Relaxed structures: NiAu3

Biaxial strain was applied to NiAu3 in the (001) plane. Positive strain is tensile. The atoms and the rest of the lattice relaxed, so that the only stress is the imposed one.

NiAu3 (P4/mmm), relaxed in r2SCAN+rVV10:
{"group": "P4/mmm", "cell": {"a": 2.908, "c": 7.317}, "sites": [["Au", "1b", 0, 0, 0.5], ["Au", "2h", 0.5, 0.5, 0.2214], ["Ni", "1a", 0, 0, 0]]}

NiAu3 (P4/mmm), -1.5% biaxial strain in the (001) plane, relaxed in r2SCAN:
{"group": "P4/mmm", "cell": {"a": 2.88, "c": 7.554}, "sites": [["Au", "1b", 0, 0, 0.5], ["Au", "2h", 0.5, 0.5, 0.2212], ["Ni", "1a", 0, 0, 0]]}

NiAu3 (P4/mmm), -1.5% biaxial strain in the (001) plane, relaxed in PBEsol:
{"group": "P4/mmm", "cell": {"a": 2.848, "c": 7.534}, "sites": [["Au", "1b", 0, 0, 0.5], ["Au", "2h", 0.5, 0.5, 0.2231], ["Ni", "1a", 0, 0, 0]]}

NiAu3 (P4/mmm), -1.5% biaxial strain in the (001) plane, relaxed in r2SCAN+rVV10:
{"group": "P4/mmm", "cell": {"a": 2.864, "c": 7.517}, "sites": [["Au", "1b", 0, 0, 0.5], ["Au", "2h", 0.5, 0.5, 0.2218], ["Ni", "1a", 0, 0, 0]]}

NiAu3 (P4/mmm), -1.5% biaxial strain in the (001) plane, relaxed in HSE06:
{"group": "P4/mmm", "cell": {"a": 2.906, "c": 7.432}, "sites": [["Au", "1b", 0, 0, 0.5], ["Au", "2h", 0.5, 0.5, 0.2217], ["Ni", "1a", 0, 0, 0]]}

NiAu3 (P4/mmm), -3% biaxial strain in the (001) plane, relaxed in r2SCAN:
{"group": "P4/mmm", "cell": {"a": 2.837, "c": 7.771}, "sites": [["Au", "1b", 0, 0, 0.5], ["Au", "2h", 0.5, 0.5, 0.2215], ["Ni", "1a", 0, 0, 0]]}

NiAu3 (P4/mmm), -3% biaxial strain in the (001) plane, relaxed in PBEsol:
{"group": "P4/mmm", "cell": {"a": 2.805, "c": 7.744}, "sites": [["Au", "1b", 0, 0, 0.5], ["Au", "2h", 0.5, 0.5, 0.2236], ["Ni", "1a", 0, 0, 0]]}

NiAu3 (P4/mmm), -3% biaxial strain in the (001) plane, relaxed in r2SCAN+rVV10:
{"group": "P4/mmm", "cell": {"a": 2.821, "c": 7.731}, "sites": [["Au", "1b", 0, 0, 0.5], ["Au", "2h", 0.5, 0.5, 0.2221], ["Ni", "1a", 0, 0, 0]]}

NiAu3 (P4/mmm), -3% biaxial strain in the (001) plane, relaxed in HSE06:
{"group": "P4/mmm", "cell": {"a": 2.861, "c": 7.636}, "sites": [["Au", "1b", 0, 0, 0.5], ["Au", "2h", 0.5, 0.5, 0.2222], ["Ni", "1a", 0, 0, 0]]}

NiAu3 (P4/mmm), -4.5% biaxial strain in the (001) plane, relaxed in r2SCAN:
{"group": "P4/mmm", "cell": {"a": 2.793, "c": 7.983}, "sites": [["Au", "1b", 0, 0, 0.5], ["Au", "2h", 0.5, 0.5, 0.2219], ["Ni", "1a", 0, 0, 0]]}

NiAu3 (P4/mmm), -4.5% biaxial strain in the (001) plane, relaxed in PBEsol:
{"group": "P4/mmm", "cell": {"a": 2.761, "c": 7.948}, "sites": [["Au", "1b", 0, 0, 0.5], ["Au", "2h", 0.5, 0.5, 0.2241], ["Ni", "1a", 0, 0, 0]]}

NiAu3 (P4/mmm), -4.5% biaxial strain in the (001) plane, relaxed in r2SCAN+rVV10:
{"group": "P4/mmm", "cell": {"a": 2.777, "c": 7.939}, "sites": [["Au", "1b", 0, 0, 0.5], ["Au", "2h", 0.5, 0.5, 0.2225], ["Ni", "1a", 0, 0, 0]]}

NiAu3 (P4/mmm), -4.5% biaxial strain in the (001) plane, relaxed in HSE06:
{"group": "P4/mmm", "cell": {"a": 2.817, "c": 7.836}, "sites": [["Au", "1b", 0, 0, 0.5], ["Au", "2h", 0.5, 0.5, 0.2228], ["Ni", "1a", 0, 0, 0]]}

NiAu3 (P4/mmm), -4.5% biaxial strain in the (001) plane, other dimensions held, relaxed in r2SCAN:
{"group": "P4/mmm", "cell": {"a": 2.793, "c": 7.354}, "sites": [["Au", "1b", 0, 0, 0.5], ["Au", "2h", 0.5, 0.5, 0.2228], ["Ni", "1a", 0, 0, 0]]}

NiAu3 (P4/mmm), -4.5% biaxial strain in the (001) plane, other dimensions held, relaxed in PBEsol:
{"group": "P4/mmm", "cell": {"a": 2.761, "c": 7.331}, "sites": [["Au", "1b", 0, 0, 0.5], ["Au", "2h", 0.5, 0.5, 0.2241], ["Ni", "1a", 0, 0, 0]]}

NiAu3 (P4/mmm), -4.5% biaxial strain in the (001) plane, other dimensions held, relaxed in r2SCAN+rVV10:
{"group": "P4/mmm", "cell": {"a": 2.777, "c": 7.318}, "sites": [["Au", "1b", 0, 0, 0.5], ["Au", "2h", 0.5, 0.5, 0.2231], ["Ni", "1a", 0, 0, 0]]}

NiAu3 (P4/mmm), -4.5% biaxial strain in the (001) plane, other dimensions held, relaxed in HSE06:
{"group": "P4/mmm", "cell": {"a": 2.817, "c": 7.231}, "sites": [["Au", "1b", 0, 0, 0.5], ["Au", "2h", 0.5, 0.5, 0.2228], ["Ni", "1a", 0, 0, 0]]}
